Relaxed structures: MgO

In MgO, one Mg atom in 27 was replaced by Te or Pb. All runs used one cell of 54 atoms, in which the atoms and the lattice relaxed.

MgO (Fm-3m), relaxed in optB86b-vdW (VASP):
{"group": "Fm-3m", "cell": {"a": 4.221}, "sites": [["Mg", "4a", 0, 0, 0], ["O", "4b", 0, 0, 0.5]]}

Te substituting for Mg in MgO (Fm-3m), 1 in 27, relaxed in HSE06 (our DFT code):
{"group": "I4/mmm", "cell": {"a": 8.911, "c": 13.163}, "sites": [["Mg", "4e", 0, 0, 0.1539], ["Mg", "8h", 0.168, 0.168, 0], ["Mg", "8j", 0, 0.3382, 0.5], ["Mg", "16m", 0.1633, 0.1633, 0.3255], ["Mg", "16n", 0, 0.3332, 0.1655], ["O", "2a", 0, 0, 0], ["O", "4e", 0, 0, 0.2961], ["O", "8h", 0.1728, 0.1728, 0.5], ["O", "8i", 0, 0.3347, 0], ["O", "16m", 0.1708, 0.1708, 0.1616], ["O", "16n", 0, 0.3324, 0.333], ["Te", "2b", 0, 0, 0.5]]}

Te substituting for Mg in MgO (Fm-3m), 1 in 27, relaxed in PBEsol (our DFT code):
{"group": "I4/mmm", "cell": {"a": 8.945, "c": 13.168}, "sites": [["Mg", "4e", 0, 0, 0.1541], ["Mg", "8h", 0.1676, 0.1676, 0], ["Mg", "8j", 0, 0.3382, 0.5], ["Mg", "16m", 0.1634, 0.1634, 0.3261], ["Mg", "16n", 0, 0.3331, 0.1657], ["O", "2a", 0, 0, 0], ["O", "4e", 0, 0, 0.2969], ["O", "8h", 0.1734, 0.1734, 0.5], ["O", "8i", 0, 0.3344, 0], ["O", "16m", 0.1706, 0.1706, 0.1617], ["O", "16n", 0, 0.3326, 0.3332], ["Te", "2b", 0, 0, 0.5]]}

Te substituting for Mg in MgO (Fm-3m), 1 in 27, relaxed in r2SCAN (our DFT code):
{"group": "I4/mmm", "cell": {"a": 8.922, "c": 13.167}, "sites": [["Mg", "4e", 0, 0, 0.1538], ["Mg", "8h", 0.1677, 0.1677, 0], ["Mg", "8j", 0, 0.3382, 0.5], ["Mg", "16m", 0.1633, 0.1633, 0.3257], ["Mg", "16n", 0, 0.3331, 0.1655], ["O", "2a", 0, 0, 0], ["O", "4e", 0, 0, 0.2959], ["O", "8h", 0.1735, 0.1735, 0.5], ["O", "8i", 0, 0.3346, 0], ["O", "16m", 0.1707, 0.1707, 0.1616], ["O", "16n", 0, 0.3324, 0.3331], ["Te", "2b", 0, 0, 0.5]]}

Pb substituting for Mg in MgO (Fm-3m), 1 in 27, relaxed in HSE06 (our DFT code):
{"group": "Fm-3m", "cell": {"a": 12.774}, "sites": [["Mg", "24e", 0, 0, 0.3361], ["Mg", "32f", 0.1663, 0.1663, 0.3337], ["Mg", "48h", 0, 0.1693, 0.1693], ["O", "4b", 0, 0, 0.5], ["O", "24e", 0, 0, 0.1829], ["O", "32f", 0.1666, 0.1666, 0.1666], ["O", "48i", 0, 0.1667, 0.3333], ["Pb", "4a", 0, 0, 0]]}

Pb substituting for Mg in MgO (Fm-3m), 1 in 27, relaxed in PBEsol (our DFT code):
{"group": "Fm-3m", "cell": {"a": 12.808}, "sites": [["Mg", "24e", 0, 0, 0.3363], ["Mg", "32f", 0.1663, 0.1663, 0.3337], ["Mg", "48h", 0, 0.1691, 0.1691], ["O", "4b", 0, 0, 0.5], ["O", "24e", 0, 0, 0.1829], ["O", "32f", 0.1665, 0.1665, 0.1665], ["O", "48i", 0, 0.1666, 0.3334], ["Pb", "4a", 0, 0, 0]]}

Pb substituting for Mg in MgO (Fm-3m), 1 in 27, relaxed in r2SCAN (our DFT code):
{"group": "Fm-3m", "cell": {"a": 12.783}, "sites": [["Mg", "24e", 0, 0, 0.3362], ["Mg", "32f", 0.1663, 0.1663, 0.3337], ["Mg", "48h", 0, 0.1692, 0.1692], ["O", "4b", 0, 0, 0.5], ["O", "24e", 0, 0, 0.1831], ["O", "32f", 0.1665, 0.1665, 0.1665], ["O", "48i", 0, 0.1666, 0.3334], ["Pb", "4a", 0, 0, 0]]}

Pb substituting for Mg in MgO (Fm-3m), 1 in 27, relaxed in optB86b-vdW (VASP):
{"group": "Fm-3m", "cell": {"a": 12.831}, "sites": [["Mg", "24e", 0, 0, 0.3363], ["Mg", "32f", 0.1663, 0.1663, 0.3337], ["Mg", "48h", 0, 0.1691, 0.1691], ["O", "4b", 0, 0, 0.5], ["O", "24e", 0, 0, 0.183], ["O", "32f", 0.1665, 0.1665, 0.1665], ["O", "48i", 0, 0.1666, 0.3334], ["Pb", "4a", 0, 0, 0]]}
